Relaxed structures: KSmTe2

In KSmTe2, every Sm atom was replaced by Nd, Dy or Lu. Each began in the structure of KSmTe2, and the atoms and the lattice relaxed within its symmetry.

KSmTe2 (R-3m), spin-polarized, relaxed in r2SCAN (our DFT code):
{"group": "R-3m", "cell": {"a": 4.657, "c": 24.211}, "sites": [["K", "3a", 0, 0, 0], ["Sm", "3b", 0, 0, 0.5], ["Te", "6c", 0, 0, 0.2374]]}

KLuTe2 (R-3m), held on the lattice of KSmTe2, relaxed in PBEsol (VASP):
{"group": "R-3m", "cell": {"a": 4.557, "c": 24.083}, "sites": [["K", "3a", 0, 0, 0], ["Lu", "3b", 0, 0, 0.5], ["Te", "6c", 0, 0, 0.2333]]}

KLuTe2 (R-3m), held on the lattice of KSmTe2, relaxed in r2SCAN (our DFT code):
{"group": "R-3m", "cell": {"a": 4.658, "c": 24.211}, "sites": [["K", "3a", 0, 0, 0], ["Lu", "3b", 0, 0, 0.5], ["Te", "6c", 0, 0, 0.2329]]}
